Relaxed structures: InBi3Te3

Biaxial strain was applied to InBi3Te3 in the (0001) plane. Positive strain is tensile. The atoms and the rest of the lattice relaxed, so that the only stress is the imposed one.

InBi3Te3 (R3m), +1% biaxial strain in the (0001) plane, relaxed in PBE+D3(BJ) (VASP):
{"group": "R3m", "cell": {"a": 4.353, "c": 41.457}, "sites": [["Bi", "3a", 0, 0, 0.2841], ["Bi", "3a", 0, 0, 0.7161], ["Bi", "3a", 0, 0, 0.8507], ["In", "3a", 0, 0, 0.1447], ["Te", "3a", 0, 0, 0.0022], ["Te", "3a", 0, 0, 0.4285], ["Te", "3a", 0, 0, 0.5738]]}

InBi3Te3 (R3m), +2% biaxial strain in the (0001) plane, relaxed in PBE+D3(BJ) (VASP):
{"group": "R3m", "cell": {"a": 4.397, "c": 40.911}, "sites": [["Bi", "3a", 0, 0, 0.284], ["Bi", "3a", 0, 0, 0.716], ["Bi", "3a", 0, 0, 0.8503], ["In", "3a", 0, 0, 0.1454], ["Te", "3a", 0, 0, 0.0022], ["Te", "3a", 0, 0, 0.4283], ["Te", "3a", 0, 0, 0.5738]]}

InBi3Te3 (R3m), +3% biaxial strain in the (0001) plane, relaxed in PBE+D3(BJ) (VASP):
{"group": "R3m", "cell": {"a": 4.44, "c": 40.298}, "sites": [["Bi", "3a", 0, 0, 0.2837], ["Bi", "3a", 0, 0, 0.7158], ["Bi", "3a", 0, 0, 0.85], ["In", "3a", 0, 0, 0.1462], ["Te", "3a", 0, 0, 0.0022], ["Te", "3a", 0, 0, 0.4284], ["Te", "3a", 0, 0, 0.5737]]}

InBi3Te3 (R3m), +3% biaxial strain in the (0001) plane, other dimensions held, relaxed in PBE+D3(BJ) (VASP):
{"group": "R3m", "cell": {"a": 4.44, "c": 41.941}, "sites": [["Bi", "3a", 0, 0, 0.2848], ["Bi", "3a", 0, 0, 0.7157], ["Bi", "3a", 0, 0, 0.8488], ["In", "3a", 0, 0, 0.1463], ["Te", "3a", 0, 0, 0.0022], ["Te", "3a", 0, 0, 0.4261], ["Te", "3a", 0, 0, 0.5761]]}
